Relaxed structures: YNbN2

Films of YNbN2 with (010) faces were cut to different thicknesses. Each has the bulk's composition, and bare surfaces. Indices refer to the conventional cell of the ordered crystal (Pnma). The in-plane lattice was held at the bulk's, and all atoms relaxed.

The (010) surface of YNbN2 (Pnma), 4.9 Å film, relaxed in r2SCAN:
24
Lattice="10.9574 0 0 0 5.6594 0 0 0 16.234" pbc="T T F"
Y 9.549 0.263 6.475
Y 6.887 3.092 6.475
N 2.659 1.025 6.589
N 5.751 1.22 6.552
N 2.82 3.855 6.589
N 10.685 4.05 6.552
Nb 1.389 2.585 6.74
Nb 4.09 5.414 6.74
Nb 6.607 0.418 8.117
N 10.806 1.357 8.117
N 8.04 2.034 8.117
Y 4.037 2.461 8.117
Nb 9.83 3.247 8.117
N 5.63 4.187 8.117
N 8.396 4.864 8.117
Y 1.442 5.29 8.117
Nb 1.389 2.585 9.494
Nb 4.09 5.414 9.494
N 2.659 1.025 9.645
N 2.82 3.855 9.645
N 5.751 1.22 9.682
N 10.685 4.05 9.682
Y 9.549 0.263 9.759
Y 6.887 3.092 9.759

The (010) surface of YNbN2 (Pnma), 4.9 Å film, relaxed in PBEsol:
24
Lattice="10.8286 0 0 0 5.6177 0 0 0 16.234" pbc="T T F"
Y 9.443 0.284 6.499
N 5.669 1.221 6.539
Y 6.8 3.093 6.499
N 10.574 4.03 6.539
N 2.633 1.006 6.594
N 2.782 3.814 6.594
Nb 1.345 2.541 6.737
Nb 4.069 5.35 6.737
Nb 6.545 0.43 8.117
N 10.697 1.355 8.117
N 7.956 2.015 8.117
Y 3.983 2.431 8.117
Nb 9.698 3.238 8.117
N 5.546 4.163 8.117
N 8.287 4.824 8.117
Y 1.432 5.239 8.117
Nb 1.345 2.541 9.497
Nb 4.069 5.35 9.497
N 2.633 1.006 9.64
N 2.782 3.814 9.64
Y 9.443 0.284 9.735
N 5.669 1.221 9.695
Y 6.8 3.093 9.735
N 10.574 4.03 9.695

The (010) surface of YNbN2 (Pnma), 6.5 Å film, relaxed in r2SCAN:
32
Lattice="10.9574 0 0 0 5.6594 0 0 0 17.851" pbc="T T F"
Y 9.522 0.252 6.537
Y 6.914 3.082 6.537
N 2.662 1.01 6.62
Nb 1.338 2.568 6.631
N 2.816 3.84 6.62
Nb 4.141 5.397 6.631
N 5.631 1.252 6.662
N 10.805 4.082 6.662
N 0.04 1.421 7.965
N 8.163 1.927 7.964
N 5.439 4.25 7.965
N 8.273 4.757 7.964
Y 3.975 2.429 8.062
Y 1.504 5.259 8.062
Nb 6.642 0.382 8.205
Nb 9.795 3.212 8.205
Nb 1.163 2.448 9.646
Nb 4.316 5.278 9.646
Y 9.454 0.401 9.789
Y 6.982 3.231 9.789
N 2.684 0.902 9.887
N 5.518 1.409 9.886
N 2.794 3.732 9.887
N 10.918 4.239 9.886
Nb 6.817 0.262 11.22
N 0.152 1.577 11.189
N 8.141 1.82 11.231
Nb 9.619 3.092 11.22
N 5.326 4.407 11.189
N 8.295 4.649 11.231
Y 4.043 2.577 11.314
Y 1.435 5.407 11.314

The (010) surface of YNbN2 (Pnma), 6.5 Å film, relaxed in PBEsol:
32
Lattice="10.8286 0 0 0 5.6177 0 0 0 17.851" pbc="T T F"
Y 9.42 0.282 6.568
N 2.633 0.987 6.616
N 5.565 1.254 6.639
Nb 1.301 2.529 6.632
Y 6.823 3.091 6.568
N 2.782 3.796 6.616
N 10.678 4.063 6.639
Nb 4.113 5.338 6.632
N 0.052 1.421 8.002
N 8.066 1.917 7.989
N 5.362 4.23 8.002
N 8.177 4.726 7.989
Y 3.929 2.4 8.063
Y 1.485 5.209 8.063
Nb 6.568 0.403 8.196
Nb 9.675 3.212 8.196
Nb 1.154 2.405 9.655
Nb 4.26 5.214 9.655
Y 9.344 0.409 9.788
N 5.466 1.387 9.849
Y 6.899 3.218 9.788
N 10.777 4.196 9.849
N 2.652 0.892 9.862
N 2.763 3.701 9.862
Nb 6.716 0.28 11.219
N 0.151 1.555 11.212
N 8.047 1.822 11.235
Nb 9.527 3.089 11.219
N 5.263 4.363 11.212
N 8.196 4.631 11.235
Y 4.006 2.527 11.283
Y 1.409 5.336 11.283

The (010) surface of YNbN2 (Pnma), 8.1 Å film, relaxed in r2SCAN:
40
Lattice="10.9574 0 0 0 5.6594 0 0 0 19.468" pbc="T T F"
Y 9.555 0.292 6.488
Y 6.881 3.121 6.488
N 2.655 1.011 6.61
Nb 1.331 2.466 6.6
N 2.824 3.841 6.61
Nb 4.148 5.296 6.6
N 5.612 1.273 6.658
N 10.825 4.103 6.658
N 0.041 1.439 7.974
N 8.14 1.935 7.968
N 5.438 4.269 7.974
N 8.296 4.765 7.968
Y 3.959 2.398 8.087
Y 1.52 5.228 8.087
Nb 6.624 0.457 8.156
Nb 9.812 3.287 8.156
Y 9.414 0.484 9.734
N 2.71 0.915 9.734
N 5.614 1.418 9.734
Nb 1.205 2.413 9.734
Y 7.022 3.314 9.734
N 2.768 3.745 9.734
N 10.822 4.248 9.734
Nb 4.273 5.243 9.734
Nb 6.624 0.457 11.312
Nb 9.812 3.287 11.312
Y 3.959 2.398 11.381
Y 1.52 5.228 11.381
N 0.041 1.439 11.494
N 8.14 1.935 11.5
N 5.438 4.269 11.494
N 8.296 4.765 11.5
N 5.612 1.273 12.81
N 10.825 4.103 12.81
N 2.655 1.011 12.858
Nb 1.331 2.466 12.868
N 2.824 3.841 12.858
Nb 4.148 5.296 12.868
Y 9.555 0.292 12.98
Y 6.881 3.121 12.98

The (010) surface of YNbN2 (Pnma), 8.1 Å film, relaxed in PBEsol:
40
Lattice="10.8286 0 0 0 5.6177 0 0 0 19.468" pbc="T T F"
Y 9.436 0.315 6.531
Y 6.807 3.124 6.531
N 2.63 0.99 6.629
N 5.551 1.263 6.64
Nb 1.298 2.456 6.621
N 2.784 3.799 6.629
N 10.692 4.071 6.64
Nb 4.116 5.264 6.621
N 0.049 1.428 8.019
N 8.06 1.918 7.995
N 5.365 4.237 8.019
N 8.183 4.727 7.995
Y 3.914 2.379 8.099
Y 1.5 5.188 8.099
Nb 6.557 0.46 8.153
Nb 9.686 3.269 8.153
Y 9.325 0.472 9.734
N 2.676 0.912 9.734
N 5.538 1.385 9.734
Nb 1.183 2.381 9.734
Y 6.918 3.281 9.734
N 2.739 3.721 9.734
N 10.705 4.194 9.734
Nb 4.232 5.19 9.734
Nb 6.557 0.46 11.315
Nb 9.686 3.269 11.315
N 0.049 1.428 11.449
Y 3.914 2.379 11.369
N 5.365 4.237 11.449
Y 1.5 5.188 11.369
N 8.06 1.918 11.473
N 8.183 4.727 11.473
N 2.63 0.99 12.839
N 5.551 1.263 12.828
Nb 1.298 2.456 12.847
N 2.784 3.799 12.839
N 10.692 4.071 12.828
Nb 4.116 5.264 12.847
Y 9.436 0.315 12.937
Y 6.807 3.124 12.937
